Relaxed structures: Cu3PSe4

In Cu3PSe4, every Cu atom was replaced by Li or Au. Each began in the structure of Cu3PSe4, and the atoms and the lattice relaxed within its symmetry.

Cu3PSe4 (Pmn21), relaxed in r2SCAN (our DFT code):
{"group": "Pmn2_1", "cell": {"a": 7.677, "b": 6.667, "c": 6.377}, "sites": [["Cu", "2a", 0, 0.8462, 0.0026], ["Cu", "4b", 0.2466, 0.6757, 0.5127], ["P", "2a", 0, 0.1726, 0.5036], ["Se", "2a", 0, 0.1787, 0.8601], ["Se", "2a", 0, 0.8547, 0.3796], ["Se", "4b", 0.2428, 0.336, 0.3857]]}

Cu3PSe4 (Pmn21), relaxed in PBEsol (our DFT code):
{"group": "Pmn2_1", "cell": {"a": 7.623, "b": 6.616, "c": 6.327}, "sites": [["Cu", "2a", 0, 0.8457, 0.0014], ["Cu", "4b", 0.2463, 0.6761, 0.5129], ["P", "2a", 0, 0.1719, 0.5034], ["Se", "2a", 0, 0.1787, 0.8643], ["Se", "2a", 0, 0.8507, 0.3775], ["Se", "4b", 0.2454, 0.3378, 0.3851]]}

Cu3PSe4 (Pmn21), relaxed in OFR2 (VASP):
{"group": "Pmn2_1", "cell": {"a": 7.642, "b": 6.632, "c": 6.347}, "sites": [["Cu", "2a", 0, 0.8463, 0.0021], ["Cu", "4b", 0.2465, 0.6753, 0.5129], ["P", "2a", 0, 0.1716, 0.5035], ["Se", "2a", 0, 0.1789, 0.8636], ["Se", "2a", 0, 0.8506, 0.3779], ["Se", "4b", 0.2452, 0.337, 0.3849]]}

Cu3PSe4 (Pmn21), relaxed in PBE0 (our DFT code):
{"group": "Pmn2_1", "cell": {"a": 7.725, "b": 6.706, "c": 6.409}, "sites": [["Cu", "2a", 0, 0.8514, 0.0008], ["Cu", "4b", 0.2451, 0.6784, 0.5134], ["P", "2a", 0, 0.175, 0.5032], ["Se", "2a", 0, 0.1827, 0.8531], ["Se", "2a", 0, 0.8632, 0.3811], ["Se", "4b", 0.2378, 0.3344, 0.3889]]}

Cu3PSe4 (Pmn21), relaxed in HSE06 (our DFT code):
{"group": "Pmn2_1", "cell": {"a": 7.731, "b": 6.711, "c": 6.412}, "sites": [["Cu", "2a", 0, 0.8512, 0.0008], ["Cu", "4b", 0.2452, 0.6783, 0.5133], ["P", "2a", 0, 0.1749, 0.5032], ["Se", "2a", 0, 0.1826, 0.8533], ["Se", "2a", 0, 0.863, 0.3811], ["Se", "4b", 0.2378, 0.3344, 0.3888]]}

Cu3PSe4 (Pmn21), relaxed in AM05 (SIESTA):
{"group": "Pmn2_1", "cell": {"a": 7.726, "b": 6.718, "c": 6.409}, "sites": [["Cu", "2a", 0, 0.8479, 0.9966], ["Cu", "4b", 0.2441, 0.6791, 0.5148], ["P", "2a", 0, 0.1729, 0.5032], ["Se", "2a", 0, 0.1813, 0.8632], ["Se", "2a", 0, 0.8539, 0.3749], ["Se", "4b", 0.2449, 0.3393, 0.3875]]}

Li3PSe4 (Pmn21), relaxed in PBE0 (our DFT code):
{"group": "Pmn2_1", "cell": {"a": 8.179, "b": 6.925, "c": 6.542}, "sites": [["Li", "2a", 0, 0.8564, 0.9939], ["Li", "4b", 0.2419, 0.6881, 0.508], ["P", "2a", 0, 0.184, 0.506], ["Se", "2a", 0, 0.1947, 0.8437], ["Se", "2a", 0, 0.8847, 0.3916], ["Se", "4b", 0.2216, 0.333, 0.3957]]}

Li3PSe4 (Pmn21), relaxed in AM05 (SIESTA):
{"group": "Pmn2_1", "cell": {"a": 8.284, "b": 6.962, "c": 6.555}, "sites": [["Li", "2a", 0, 0.8535, 0.9883], ["Li", "4b", 0.2403, 0.6924, 0.5084], ["P", "2a", 0, 0.1866, 0.5067], ["Se", "2a", 0, 0.1982, 0.8486], ["Se", "2a", 0, 0.8852, 0.3897], ["Se", "4b", 0.2222, 0.3374, 0.3963]]}

Au3PSe4 (Pmn21), unstable to distortion according to a learned potential, relaxed in r2SCAN (our DFT code):
{"group": "Pmn2_1", "cell": {"a": 7.938, "b": 7.346, "c": 6.792}, "sites": [["Au", "2a", 0, 0.8591, 0.9208], ["Au", "4b", 0.2011, 0.764, 0.5712], ["P", "2a", 0, 0.1917, 0.5026], ["Se", "2a", 0, 0.2057, 0.8306], ["Se", "2a", 0, 0.9176, 0.3402], ["Se", "4b", 0.2289, 0.3513, 0.403]]}

Au3PSe4 (Pmn21), unstable to distortion according to a learned potential, relaxed in PBEsol (our DFT code):
{"group": "Pmn2_1", "cell": {"a": 7.844, "b": 7.181, "c": 6.588}, "sites": [["Au", "2a", 0, 0.8411, 0.9131], ["Au", "4b", 0.1994, 0.7399, 0.5565], ["P", "2a", 0, 0.1888, 0.5111], ["Se", "2a", 0, 0.1986, 0.8556], ["Se", "2a", 0, 0.9145, 0.3264], ["Se", "4b", 0.2291, 0.3624, 0.4117]]}

Au3PSe4 (Pmn21), unstable to distortion according to a learned potential, relaxed in OFR2 (VASP):
{"group": "Pmn2_1", "cell": {"a": 7.882, "b": 7.222, "c": 6.636}, "sites": [["Au", "2a", 0, 0.8429, 0.9159], ["Au", "4b", 0.2011, 0.7519, 0.5623], ["P", "2a", 0, 0.1913, 0.5083], ["Se", "2a", 0, 0.2007, 0.8483], ["Se", "2a", 0, 0.9166, 0.3289], ["Se", "4b", 0.2286, 0.3614, 0.4083]]}

Au3PSe4 (Pmn21), unstable to distortion according to a learned potential, relaxed in PBE0 (our DFT code):
{"group": "Pmn2_1", "cell": {"a": 7.922, "b": 7.547, "c": 6.872}, "sites": [["Au", "2a", 0, 0.8701, 0.9219], ["Au", "4b", 0.2061, 0.7744, 0.574], ["P", "2a", 0, 0.1855, 0.4988], ["Se", "2a", 0, 0.2028, 0.8218], ["Se", "2a", 0, 0.9188, 0.3488], ["Se", "4b", 0.2285, 0.338, 0.4016]]}

Au3PSe4 (Pmn21), unstable to distortion according to a learned potential, relaxed in HSE06 (our DFT code):
{"group": "Pmn2_1", "cell": {"a": 7.926, "b": 7.58, "c": 6.854}, "sites": [["Au", "2a", 0, 0.8681, 0.9218], ["Au", "4b", 0.2066, 0.7751, 0.5731], ["P", "2a", 0, 0.1845, 0.4995], ["Se", "2a", 0, 0.2006, 0.8237], ["Se", "2a", 0, 0.919, 0.348], ["Se", "4b", 0.2283, 0.3369, 0.4017]]}

Au3PSe4 (Pmn21), unstable to distortion according to a learned potential, relaxed in AM05 (SIESTA):
{"group": "Pmn2_1", "cell": {"a": 7.827, "b": 7.38, "c": 6.671}, "sites": [["Au", "2a", 0, 0.8607, 0.9096], ["Au", "4b", 0.1964, 0.7529, 0.5607], ["P", "2a", 0, 0.1966, 0.5078], ["Se", "2a", 0, 0.2096, 0.8545], ["Se", "2a", 0, 0.9278, 0.3228], ["Se", "4b", 0.2345, 0.3634, 0.4133]]}
